Orthorhombic Au3InBiSb from first principles

Au3InBiSb was modelled from Au3InSb2 (I4/mmm) by making a 1 + 1 superlattice of Sb and Bi (110) planes (on the ordered crystal's own axes).

The geometry is from r2SCAN (VASP, 450 eV cutoff) under symmetry constraints. Single-point runs followed with the hybrid HSE06 (VASP). Values from PBEsol (VASP) follow a separate relaxation.

Computing times, on virtual CPUs of a shared Intel Xeon server
Method | k-points | One run
r2SCAN (VASP) | 6×6×6 | not given
r2SCAN (GPAW) | 6×6×6 | 11 min on 8 CPUs
PBEsol (VASP) | 6×6×6 | not given
HSE06 (VASP) | 6×6×6 | not given
One run is the wall time to compute the 12-atom cell from scratch, at fixed geometry with those k-points, plus any analysis of its bands, orbitals and charges, which differs between methods. HSE06 (VASP) takes its exact exchange from every second k-point along each axis.

HSE06 tends to make a metal's bands too wide and its moments too large, so a GGA is often nearer to measurement. The density of states is a broadened average over interpolated bands, and can be 20% or more from the value at the Fermi level itself.

The crystal is orthorhombic (Cmmm). Its primitive cell in JSON:
{"lattice_angstrom": [[-1.7626, 5.479, 0.0], [0.0, 0.0, 5.7618], [9.1245, -0.0876, 0.0]], "species": ["In", "In", "Bi", "Bi", "Sb", "Sb", "Au", "Au", "Au", "Au", "Au", "Au"], "fractional": [[0.5, 0.0, 0.0], [0.0, 0.5, 0.0], [0.8347, 0.0, 0.6695], [0.1653, 0.0, 0.3305], [0.3405, 0.5, 0.6809], [0.6595, 0.5, 0.3191], [0.0, 0.0, 0.0], [0.5, 0.5, 0.0], [0.6632, 0.0, 0.3264], [0.1693, 0.5, 0.3386], [0.3368, 0.0, 0.6736], [0.8307, 0.5, 0.6614]]}

At 0 K, the machine-learned potential SevenNet-0 finds it unstable, with imaginary vibration at the zone centre (down to 33i cm⁻¹).

Method | Formation energy (eV/atom) | Volume per atom (Å³) | Density of states within 0.4 eV of E_F (states/eV per atom)
r2SCAN | −0.069 | 23.93 | 0.45
HSE06 | n/a | n/a | 0.39
PBEsol | −0.054 | 23.28 | 0.46

It has no band gap in r2SCAN. It has none in HSE06 either.